Relaxed structures: NiSb

In NiSb, every Sb atom was replaced by As or Bi. Each began in the structure of NiSb, and the atoms and the lattice relaxed within its symmetry.

NiSb (P63/mmc), relaxed in PBEsol (VASP):
{"group": "P6_3/mmc", "cell": {"a": 3.915, "c": 5.073}, "sites": [["Ni", "2a", 0, 0, 0], ["Sb", "2c", "1/3", "2/3", 0.25]]}

NiAs (P63/mmc), relaxed in PBEsol (VASP):
{"group": "P6_3/mmc", "cell": {"a": 3.601, "c": 4.946}, "sites": [["As", "2c", "1/3", "2/3", 0.25], ["Ni", "2a", 0, 0, 0]]}

NiBi (P63/mmc), relaxed in PBEsol (VASP):
{"group": "P6_3/mmc", "cell": {"a": 4.107, "c": 5.168}, "sites": [["Bi", "2c", "1/3", "2/3", 0.25], ["Ni", "2a", 0, 0, 0]]}

NiBi (P63/mmc), held on the lattice of NiSb, spin-polarized, relaxed in PBEsol (VASP):
{"group": "P6_3/mmc", "cell": {"a": 3.915, "c": 5.073}, "sites": [["Bi", "2c", "1/3", "2/3", 0.25], ["Ni", "2a", 0, 0, 0]]}

NiBi (P63/mmc), held on the lattice of NiSb, spin-polarized, relaxed in PBE (Quantum ESPRESSO):
{"group": "P6_3/mmc", "cell": {"a": 3.979, "c": 5.157}, "sites": [["Bi", "2c", "1/3", "2/3", 0.25], ["Ni", "2a", 0, 0, 0]]}
